Computed properties of Ta2TeSe2 (Pm)

This crystal was derived from Ta2Se3 (P21/m) by replacing 33.3% of the Se by Te in an ordered pattern.

How was it computed?
Structure relaxed by PBEsol in the program VASP. Relaxed separately: the machine-learned potential PET-OMat-S.

Computing times, on virtual CPUs of a shared Intel Xeon server
Method | k-points | One run
PBEsol (VASP) | 5×10×4 | 4.7 min on 1 CPU
HSE06 (VASP) | 3×5×2 | 6 min on 16 CPUs
PET-OMat-S | n/a | under 1 s on 1 CPU
One run is the wall time to compute the 10-atom cell from scratch, at fixed geometry with those k-points, plus any analysis of its bands, orbitals and charges, which differs between methods.

The density of states is a broadened average over interpolated bands, and can be 20% or more from the value at the Fermi level itself.

What does the calculation predict?
Formation energy (eV/atom): PBEsol gives −0.619, PET-OMat-S gives −0.577
Volume per atom (Å³): PBEsol gives 20.91, PET-OMat-S gives 23.04
Bulk modulus (GPa): PET-OMat-S gives 32
Density of states within 0.4 eV of E_F (states/eV per atom): PBEsol gives 0.41

It has no band gap in PBEsol, and the states at the Fermi level are mainly Ta d.

What is known of its stability?
At 0 K, PET-OMat-S finds no imaginary vibration in a supercell of 80 atoms.

Where are the atoms?
data_Ta2TeSe2
_symmetry_space_group_name_H-M 'Pm'
_symmetry_Int_Tables_number 6
_cell_length_a 6.735
_cell_length_b 3.438
_cell_length_c 9.377
_cell_angle_alpha 90
_cell_angle_beta 105.64
_cell_angle_gamma 90
loop_
_atom_site_label
_atom_site_fract_x
_atom_site_fract_y
_atom_site_fract_z
Se1 0.5167 0.5 0.2946
Se2 0.4867 0 0.7
Te1 0.7053 0.5 0.0198
Se3 0.2681 0 0.993
Te2 0.9928 0.5 0.6556
Se4 0.0336 0 0.3389
Ta1 0.1163 0.5 0.1387
Ta2 0.8867 0 0.8667
Ta3 0.3229 0.5 0.4981
Ta4 0.6708 0 0.4946